Ba4Ir4Ga2SiGe (I4mm)

Ba4Ir4Ga2SiGe was derived from Ca2Ir2GaSi (P4mm) by replacing 50% of the Si by Ge in an ordered pattern, then replacing Ca by Ba.

Structure relaxed by r2SCAN in our DFT code. Also run on that structure: the hybrid HISS+SOC (our DFT code). Relaxed separately: PBEsol (our DFT code) and the machine-learned potential PET-OMat-S.

Computing times, on virtual CPUs of a shared Intel Xeon server
Method | k-points | One run
r2SCAN (our DFT code) | 5×5×5 | 3.3 min on 2 CPUs
r2SCAN (GPAW) | 5×5×5 | not given
PBEsol (our DFT code) | 5×5×5 | 3.2 min on 1 CPU
MS-B86bl (VASP) | 5×5×5 | not given
r2SCAN+SOC (our DFT code) | 5×5×5 | 8 min on 2 CPUs
HISS+SOC (our DFT code) | 5×5×5 | 21 min on 16 CPUs
HSE06 (our DFT code) | 5×5×5 | 7.8 min on 12 CPUs
PET-OMat-S | n/a | under 1 s on 1 CPU
One run is the wall time to compute the 12-atom cell from scratch, at fixed geometry with those k-points, plus any analysis of its bands, orbitals and charges, which differs between methods.

HISS+SOC tends to make a metal's bands too wide and its moments too large, so a GGA is often nearer to measurement. HISS is a doubly range-separated hybrid on PBE, with exact exchange only at middle range. The density of states is a broadened average over interpolated bands, and can be 20% or more from the value at the Fermi level itself.

The crystal is tetragonal (I4mm). Its primitive cell in fractional coordinates:
a, b, c = 6.074, 6.074, 9.755 Å; α, β, γ = 108.14°, 108.14°, 90°
Ge 0.4097 0.9097 0.8194
Si 0.9006 0.4006 0.8012
Ba 0.9878 0.9878 0.9756
Ba 0.4878 0.4878 0.9756
Ba 0.1875 0.6875 0.375
Ba 0.6862 0.1862 0.3725
Ga 0.2652 0.2652 0.5304
Ga 0.7652 0.7652 0.5304
Ir 0.0883 0.0923 0.6806
Ir 0.5923 0.5883 0.6806
Ir 0.5923 0.0923 0.6806
Ir 0.0883 0.5883 0.6806

At 0 K, PET-OMat-S finds no imaginary vibration in a supercell of 48 atoms.

Property | r2SCAN | PBEsol | HISS+SOC | PET-OMat-S
Formation energy (eV/atom) | −0.645 | −0.568 | n/a | −0.547
Volume per atom (Å³) | 26.93 | 25.32 | n/a | 27.64
Bulk modulus (GPa) | n/a | n/a | n/a | 49
Density of states within 0.4 eV of E_F (states/eV per atom) | 0.53 | 0.53 | 0.47 | n/a

It has no band gap in r2SCAN. It has none in HISS+SOC or HSE06 either.